Crystal record: MgAgVO4 (I-4)

MgAgVO4 was built from BeAgVO4 (I-4) by replacing Be by Mg.

Method
The geometry is from r2SCAN (VASP, 520 eV cutoff) under symmetry constraints. Values from the hybrid HSE06 (VASP) follow a separate relaxation.

Computing times, on virtual CPUs of a shared AMD EPYC server
Method | k-points | One run
r2SCAN (VASP) | 8×8×8 | 3.5 min on 2 CPUs
MN15-L (VASP) | 8×8×8 | 26 min on 2 CPUs
mBJ (VASP) | 8×8×8 | 18 min on 1 CPU
DD-RSH-CAM (VASP) | 4×4×4 | 9.3 min on 8 CPUs
HSE06 (VASP) | 3×3×3 | 2 min on 12 CPUs
One run is the wall time to compute the 7-atom cell from scratch, at fixed geometry with those k-points, plus any analysis of its bands, orbitals and charges, which differs between methods. One run of DD-RSH-CAM (VASP) leaves out the run for its permittivity. Semilocal runs correct the energies, forces and stresses of HSE06 (VASP) for a coarse k-mesh, and a single run's time leaves them out.

For the thermal conductivity, force constants were fitted to randomly displaced supercells, with k-meshes of their own, for the phonons' Boltzmann equation with three-phonon, four-phonon and isotope scattering. The crystal is perfect, ordered and at its 0 K volume, and conduction and scattering by electrons are left out. With r2SCAN or PBEsol, half of about 90 measured crystals came within a fifth and nine in ten within a factor of 2, not counting the softest and most anharmonic, for which no value is given. Heat that tunnels between modes is added, by Wigner's formula. Where no program gave Born charges under r2SCAN, PBEsol's were used, which in eleven tests changed a value by up to 4%. Where vibrations are sensitive to thermal motion, as here, PBEsol has typically come out a sixth too low. A learned potential lacks long-range dipole forces, and is typically 10 to 25% from DFT. The HSE06 k-mesh is coarse, which can put its gap about 0.05 eV off.

Structure
The crystal is tetragonal (I-4). Its primitive cell in extended XYZ format, in Å:
7
Lattice="-2.4627 2.4627 4.4165 2.4627 -2.4627 4.4165 2.4627 2.4627 -4.4165" pbc="T T T"
Mg 2.463 0 2.208
O 1.17 -0.781 3.427
O 1.682 1.293 0.99
O 1.293 3.243 -0.99
O 0.781 1.17 5.406
V 0 0 4.416
Ag 0 0 0

Properties
Property | Method and value
Band gap (eV) | r2SCAN gives 2.37, HSE06 gives 3.87
Formation energy (eV/atom) | r2SCAN gives −2.197, HSE06 gives −2.108
Volume per atom (Å³) | r2SCAN gives 15.31, HSE06 gives 15.65
Mean lattice thermal conductivity at 300 K (W/(m K)) | r2SCAN gives 1.43

In r2SCAN the gap is indirect; the valence edge is mainly Ag d and O p. The hybrid DD-RSH-CAM in the program VASP disagrees on the band gap, giving 5.52 eV.

Experiment
A sample of this composition has been made, with a cell that fits Pnma (Ben Yahia et al., 2016).

Stability
At 0 K, r2SCAN finds no imaginary vibration at the zone centre.